Relaxed structures: La2PtNi3As4

In La2PtNi3As4, one Ni atom in 9 (5-fold site) was replaced by Co or Ag. All runs used one cell of 30 atoms, in which the atoms and the lattice relaxed.

La2PtNi3As4 (C222), relaxed in r2SCAN:
{"group": "C222", "cell": {"a": 6.093, "b": 6.103, "c": 9.522}, "sites": [["As", "2c", 0, 0.5, 0.5], ["As", "2d", 0, 0, 0.5], ["As", "4k", 0.25, 0.25, 0.8619], ["La", "4k", 0.25, 0.25, 0.2531], ["Ni", "2a", 0, 0, 0], ["Ni", "4k", 0.25, 0.25, 0.6108], ["Pt", "2b", 0, 0.5, 0]]}

La2PtNi3As4 (C222), relaxed in PBEsol:
{"group": "C222", "cell": {"a": 6.018, "b": 6.026, "c": 9.493}, "sites": [["As", "2c", 0, 0.5, 0.5], ["As", "2d", 0, 0, 0.5], ["As", "4k", 0.25, 0.25, 0.8614], ["La", "4k", 0.25, 0.25, 0.2538], ["Ni", "2a", 0, 0, 0], ["Ni", "4k", 0.25, 0.25, 0.6129], ["Pt", "2b", 0, 0.5, 0]]}

La2PtNi3As4 (C222), relaxed in r2SCAN+rVV10:
{"group": "C222", "cell": {"a": 6.067, "b": 6.077, "c": 9.492}, "sites": [["As", "2c", 0, 0.5, 0.5], ["As", "2d", 0, 0, 0.5], ["As", "4k", 0.25, 0.25, 0.8617], ["La", "4k", 0.25, 0.25, 0.2531], ["Ni", "2a", 0, 0, 0], ["Ni", "4k", 0.25, 0.25, 0.6111], ["Pt", "2b", 0, 0.5, 0]]}

La2PtNi3As4 (C222), relaxed in HSE06:
{"group": "C222", "cell": {"a": 6.064, "b": 6.075, "c": 9.497}, "sites": [["As", "2c", 0, 0.5, 0.5], ["As", "2d", 0, 0, 0.5], ["As", "4k", 0.25, 0.25, 0.863], ["La", "4k", 0.25, 0.25, 0.2532], ["Ni", "2a", 0, 0, 0], ["Ni", "4k", 0.25, 0.25, 0.6108], ["Pt", "2b", 0, 0.5, 0]]}

Co substituting for Ni (5-fold site) in La2PtNi3As4 (C222), 1 in 9, relaxed in r2SCAN:
30
Lattice="-4.3012 -4.3038 0 0 0 -9.5286 8.6042 -4.3057 0" pbc="T T T"
Ni 0.001 -4.304 -9.508
Pt 2.151 -2.153 -9.521
As -2.14 -4.302 -8.205
As 2.141 -4.306 -8.205
As 6.453 -4.305 -8.212
La 4.303 -6.457 -7.112
La 4.309 -2.162 -7.108
La -0.007 -2.143 -7.108
Ni -2.15 -4.304 -5.821
Ni 2.151 -4.305 -5.821
Ni 6.453 -4.305 -5.822
As 4.306 -8.583 -4.759
As 2.176 -6.455 -4.76
As 6.43 -6.459 -4.76
As 0.001 -4.304 -4.756
As 4.299 -4.332 -4.759
As 2.151 -2.153 -4.757
Co 4.303 -6.457 -3.748
Ni 4.311 -2.164 -3.703
Ni -0.008 -2.141 -3.703
La -2.137 -4.313 -2.402
La 2.138 -4.295 -2.402
La 6.453 -4.305 -2.415
As 4.303 -6.457 -1.402
As 4.32 -2.177 -1.304
As -0.018 -2.128 -1.304
Ni 4.301 -8.542 -0.008
Pt 2.211 -6.451 -0.005
Pt 6.395 -6.463 -0.005
Ni 4.304 -4.372 -0.008

Co substituting for Ni (5-fold site) in La2PtNi3As4 (C222), 1 in 9, relaxed in PBEsol:
30
Lattice="-4.2463 -4.2494 0 0 0 -9.4961 8.4985 -4.2552 0" pbc="T T T"
Ni 0.002 -4.251 -9.484
Pt 2.125 -2.127 -9.489
As 2.12 -4.253 -8.172
As 6.374 -4.254 -8.18
As -2.116 -4.25 -8.172
La 4.251 -6.379 -7.084
La -0.006 -2.117 -7.076
La 4.257 -2.136 -7.076
Ni -2.12 -4.252 -5.82
Ni 2.124 -4.251 -5.82
Ni 6.374 -4.254 -5.825
As 4.254 -8.479 -4.743
As 2.151 -6.377 -4.743
As 6.352 -6.381 -4.743
As 0.002 -4.251 -4.739
As 4.249 -4.279 -4.743
As 2.125 -2.127 -4.74
Co 4.251 -6.379 -3.713
Ni -0.007 -2.116 -3.672
Ni 4.257 -2.137 -3.672
La -2.113 -4.257 -2.402
La 6.374 -4.254 -2.412
La 2.117 -4.246 -2.402
As 4.251 -6.379 -1.387
As -0.012 -2.109 -1.309
As 4.262 -2.144 -1.309
Ni 4.254 -8.472 -0.004
Pt 2.165 -6.374 -0.004
Pt 6.337 -6.384 -0.004
Ni 4.248 -4.286 -0.004

Co substituting for Ni (5-fold site) in La2PtNi3As4 (C222), 1 in 9, relaxed in r2SCAN+rVV10:
30
Lattice="-4.2837 -4.2866 0 0 0 -9.4984 8.5678 -4.287 0" pbc="T T T"
Ni 0 -4.287 -9.48
Pt 2.142 -2.143 -9.491
As -2.131 -4.285 -8.177
As 2.132 -4.288 -8.177
As 6.426 -4.287 -8.185
La 4.284 -6.43 -7.089
La 4.291 -2.153 -7.086
La -0.007 -2.134 -7.086
Ni -2.141 -4.287 -5.806
Ni 2.141 -4.287 -5.806
Ni 6.426 -4.287 -5.806
As 4.287 -8.548 -4.744
As 2.165 -6.429 -4.745
As 6.403 -6.432 -4.745
As 0 -4.287 -4.741
As 4.281 -4.312 -4.744
As 2.142 -2.143 -4.742
Co 4.284 -6.43 -3.733
Ni 4.293 -2.154 -3.688
Ni -0.009 -2.133 -3.688
La -2.129 -4.296 -2.395
La 2.129 -4.278 -2.395
La 6.426 -4.287 -2.406
As 4.284 -6.43 -1.397
As 4.301 -2.166 -1.302
As -0.017 -2.121 -1.302
Ni 4.286 -8.511 -0.006
Pt 2.199 -6.425 -0.004
Pt 6.369 -6.436 -0.004
Ni 4.282 -4.349 -0.006

Co substituting for Ni (5-fold site) in La2PtNi3As4 (C222), 1 in 9, relaxed in HSE06:
30
Lattice="-4.2883 -4.291 0 0 0 -9.5001 8.5573 -4.2717 0" pbc="T T T"
Ni -0.006 -4.285 -9.479
Pt 2.138 -2.139 -9.497
As -2.129 -4.283 -8.195
As 2.116 -4.286 -8.195
As 6.416 -4.275 -8.196
La 4.272 -6.42 -7.09
La -0.008 -2.135 -7.087
La 4.283 -2.143 -7.087
Ni -2.153 -4.282 -5.803
Ni 2.141 -4.288 -5.803
Ni 6.416 -4.275 -5.776
As 4.274 -8.538 -4.744
As 2.154 -6.422 -4.744
As 6.39 -6.419 -4.744
As -0.006 -4.285 -4.74
As 4.271 -4.302 -4.744
As 2.138 -2.139 -4.738
Co 4.272 -6.42 -3.758
Ni 4.295 -2.153 -3.698
Ni -0.02 -2.125 -3.698
La -2.13 -4.299 -2.393
La 2.117 -4.27 -2.393
La 6.416 -4.275 -2.399
As 4.272 -6.42 -1.408
As 4.304 -2.167 -1.282
As -0.029 -2.111 -1.282
Ni 4.265 -8.457 -0.009
Pt 2.216 -6.421 -0.005
Pt 6.329 -6.419 -0.005
Ni 4.279 -4.384 -0.009

Co substituting for Ni (5-fold site) in La2PtNi3As4 (C222), 1 in 9, relaxed in HISS:
30
Lattice="-4.2906 -4.2946 0 0 0 -9.4478 8.5412 -4.2546 0" pbc="T T T"
Ni -0.013 -4.281 -9.417
As -2.125 -4.284 -8.161
As 2.098 -4.278 -8.161
As 6.403 -4.261 -8.169
La -0.01 -2.133 -7.053
La 4.274 -2.134 -7.053
La 4.257 -6.409 -7.045
Ni -2.164 -4.278 -5.762
Ni 2.137 -4.285 -5.762
Ni 6.403 -4.261 -5.71
As 4.255 -8.531 -4.717
As 2.134 -6.414 -4.719
As 6.38 -6.403 -4.719
As -0.013 -4.281 -4.716
As 4.259 -4.286 -4.717
As 2.132 -2.134 -4.712
Co 4.257 -6.409 -3.754
Ni -0.027 -2.118 -3.696
Ni 4.291 -2.15 -3.696
La -2.13 -4.3 -2.377
La 2.103 -4.262 -2.377
La 6.403 -4.261 -2.38
As 4.257 -6.409 -1.401
As 4.302 -2.172 -1.259
As -0.038 -2.096 -1.259
Ni 4.267 -8.408 -0.012
Pt 2.226 -6.401 -0.003
Pt 6.289 -6.417 -0.003
Ni 4.248 -4.41 -0.012
Pt 2.132 -2.134 0

Ag substituting for Ni (5-fold site) in La2PtNi3As4 (C222), 1 in 9, relaxed in r2SCAN:
30
Lattice="-4.3868 -4.3675 0 0 0 -9.5475 8.7267 -4.3204 0" pbc="T T T"
Pt 1.928 -6.496 -9.499
Ni 4.323 -4.054 -9.466
Pt -1.959 -2.208 -9.499
Ni 0.033 -0.282 -9.466
As 6.541 -4.328 -8.275
As -2.253 -4.367 -8.243
As 2.222 -4.336 -8.243
La -0.068 -6.479 -7.161
La 4.348 -6.512 -7.178
La 0.037 -2.224 -7.161
Ni -2.196 -4.37 -5.836
Ni 2.165 -4.333 -5.836
Ni 6.541 -4.328 -5.846
As 2.055 -6.527 -4.837
As -0.016 -4.352 -4.796
As 4.367 -4.228 -4.841
As -2.086 -2.176 -4.837
As 2.178 -2.168 -4.788
As -0.012 -0.109 -4.841
Ni -0.054 -6.499 -3.757
Ni 0.023 -2.205 -3.757
Ag 4.348 -6.512 -3.494
La -2.206 -4.354 -2.424
La 2.175 -4.349 -2.424
La 6.541 -4.328 -2.333
As -0.074 -6.468 -1.394
As 0.043 -2.236 -1.394
As 4.348 -6.512 -0.95
Ni -0.016 -4.352 -0.127
Pt 2.178 -2.168 -0.06

Ag substituting for Ni (5-fold site) in La2PtNi3As4 (C222), 1 in 9, relaxed in PBEsol:
30
Lattice="-4.3253 -4.3056 0 0 0 -9.5119 8.6171 -4.272 0" pbc="T T T"
Pt 1.931 -6.411 -9.471
Ni 4.269 -4.066 -9.457
Pt -1.953 -2.177 -9.471
Ni 0.034 -0.218 -9.457
As -2.204 -4.309 -8.206
As 2.182 -4.279 -8.206
As 6.46 -4.278 -8.237
La -0.056 -6.403 -7.13
La 4.297 -6.43 -7.134
La 0.034 -2.186 -7.13
Ni -2.164 -4.307 -5.835
Ni 2.142 -4.281 -5.835
Ni 6.46 -4.278 -5.85
As 2.045 -6.443 -4.818
As -0.011 -4.294 -4.779
As 4.311 -4.189 -4.822
As -2.068 -2.146 -4.818
As 2.151 -2.142 -4.772
As -0.008 -0.094 -4.822
Ni -0.044 -6.417 -3.721
Ni 0.022 -2.172 -3.721
Ag 4.297 -6.43 -3.473
La -2.166 -4.298 -2.417
La 2.143 -4.291 -2.417
La 6.46 -4.278 -2.341
As -0.065 -6.396 -1.385
As 0.043 -2.192 -1.385
As 4.297 -6.43 -0.95
Ni -0.011 -4.294 -0.082
Pt 2.151 -2.142 -0.046

Ag substituting for Ni (5-fold site) in La2PtNi3As4 (C222), 1 in 9, relaxed in r2SCAN+rVV10:
30
Lattice="-4.3652 -4.3457 0 0 0 -9.5186 8.6866 -4.3018 0" pbc="T T T"
Pt 1.927 -6.465 -9.473
Pt -1.956 -2.197 -9.473
Ni 4.306 -4.054 -9.445
Ni 0.03 -0.262 -9.445
As -2.237 -4.346 -8.216
As 2.208 -4.316 -8.216
As 6.511 -4.309 -8.245
La -0.065 -6.45 -7.14
La 4.329 -6.482 -7.15
La 0.036 -2.212 -7.14
Ni -2.184 -4.348 -5.822
Ni 2.155 -4.314 -5.822
Ni 6.511 -4.309 -5.833
As 2.049 -6.497 -4.822
As -0.015 -4.331 -4.781
As 4.347 -4.211 -4.826
As -2.078 -2.165 -4.822
As 2.168 -2.158 -4.774
As -0.011 -0.106 -4.826
Ni -0.052 -6.468 -3.741
Ni 0.023 -2.194 -3.741
Ag 4.329 -6.482 -3.483
La -2.195 -4.332 -2.416
La 2.166 -4.33 -2.416
La 6.511 -4.309 -2.331
As -0.072 -6.442 -1.39
As 0.043 -2.221 -1.39
As 4.329 -6.482 -0.951
Ni -0.015 -4.331 -0.112
Pt 2.168 -2.158 -0.057

Ag substituting for Ni (5-fold site) in La2PtNi3As4 (C222), 1 in 9, relaxed in HSE06:
30
Lattice="-4.3564 -4.3409 0 0 0 -9.564 8.6624 -4.2902 0" pbc="T T T"
Pt 1.933 -6.443 -9.516
Ni 4.285 -4.039 -9.485
Pt -1.967 -2.205 -9.516
Ni 0.038 -0.269 -9.485
As -2.243 -4.345 -8.259
As 2.209 -4.303 -8.259
As 6.493 -4.299 -8.307
La 4.314 -6.469 -7.176
La -0.063 -6.441 -7.178
La 0.03 -2.207 -7.178
Ni 6.493 -4.299 -5.862
Ni -2.17 -4.351 -5.848
Ni 2.137 -4.297 -5.848
As 4.336 -4.193 -4.853
As -0.014 -0.114 -4.853
As 2.034 -6.488 -4.848
As -0.017 -4.324 -4.8
As -2.067 -2.16 -4.848
As 2.161 -2.154 -4.794
Ni -0.053 -6.46 -3.754
Ni 0.019 -2.188 -3.754
Ag 4.314 -6.469 -3.503
La -2.186 -4.335 -2.432
La 2.152 -4.313 -2.432
La 6.493 -4.299 -2.339
As -0.066 -6.431 -1.377
As 0.032 -2.217 -1.377
As 4.314 -6.469 -0.967
Ni -0.017 -4.324 -0.117
Pt 2.161 -2.154 -0.059

Ag substituting for Ni (5-fold site) in La2PtNi3As4 (C222), 1 in 9, relaxed in HISS:
30
Lattice="-4.341 -4.3349 0 0 0 -9.5395 8.6334 -4.286 0" pbc="T T T"
Pt 1.939 -6.439 -9.492
Pt -1.971 -2.198 -9.492
Ni 4.263 -3.99 -9.444
Ni 0.046 -0.312 -9.444
As 6.471 -4.294 -8.297
As -2.238 -4.337 -8.244
As 2.206 -4.301 -8.244
La 4.301 -6.462 -7.158
La -0.064 -6.426 -7.161
La 0.032 -2.211 -7.161
Ni -2.154 -4.351 -5.824
Ni 2.122 -4.287 -5.824
Ni 6.471 -4.294 -5.838
As 2.019 -6.482 -4.839
As -0.016 -4.319 -4.781
As 4.324 -4.176 -4.842
As -2.052 -2.155 -4.839
As 2.154 -2.151 -4.78
As -0.016 -0.127 -4.842
Ni -0.051 -6.449 -3.749
Ni 0.018 -2.188 -3.749
Ag 4.301 -6.462 -3.504
La -2.183 -4.331 -2.427
La 2.15 -4.306 -2.427
La 6.471 -4.294 -2.331
As -0.059 -6.409 -1.366
As 0.026 -2.229 -1.366
As 4.301 -6.462 -0.977
Ni -0.016 -4.319 -0.128
Pt 2.154 -2.151 -0.063
